Computed properties of Cs2CuBiF6 (P4/mmm)

Cs2CuBiF6 was built from K2CuBiF6 (P4/mmm; itself made from KCrF3 by substitution) by replacing K by Cs.

How was it computed?
GPAW relaxed the cell in PBEsol, with GPAW's PBE PAW data sets, plane waves to 600 eV, Gaussian smearing of 0.1 eV. That geometry also served for r2SCAN+D3(BJ) (VASP). A copy was also relaxed with the machine-learned potential PET-MAD-S 1.6.

Computing times, on virtual CPUs of a shared server
Method | k-points | One run
PBEsol (GPAW) | 8×8×4 | 2.7 min on 4 CPUs
r2SCAN+D3(BJ) (VASP) | 8×8×4 | not given
PET-MAD-S 1.6 | n/a | 1 s on 1 CPU
One run is the wall time to compute the 10-atom cell from scratch, at fixed geometry with those k-points, plus any analysis of its bands, orbitals and charges, which differs between methods.

A machine-learned potential finds that this structure, once disturbed, distorts and gains at least 58 meV per atom. Spin-orbit coupling is left out of the properties listed below, though the crystal holds Bi.

Where are the atoms?
The crystal is tetragonal (P4/mmm). Its primitive cell in extended XYZ format, in Å:
10
Lattice="4.4641 0 0 0 4.4641 0 0 0 9.9699" pbc="T T T"
F 0 0 2.759
F 0 2.232 0
F 2.232 0 0
F 0 0 7.211
F 0 2.232 4.985
F 2.232 0 4.985
Cs 2.232 2.232 1.94
Cs 2.232 2.232 8.029
Cu 0 0 0
Bi 0 0 4.985

Cs has 8 F at 2.96 to 3.26 Å; Cu has 6 F at 2.23 to 2.76 Å; Bi has 6 F at 2.23 Å.

What is known of its stability?
At 0 K, PET-MAD-S 1.6 finds it unstable, with imaginary vibration at the zone centre (down to 30i cm⁻¹).

What does the calculation predict?
Property | PBEsol | PET-MAD-S 1.6 | r2SCAN+D3(BJ)
Band gap (eV) | 0.12 | n/a | 0.26
Formation energy (eV/atom) | −2.193 | −2.428 | n/a
Volume per atom (Å³) | 19.87 | 19.30 | n/a
Bulk modulus (GPa) | n/a | 36 | n/a

The PBEsol gap is so narrow that the bands may be crossed or inverted.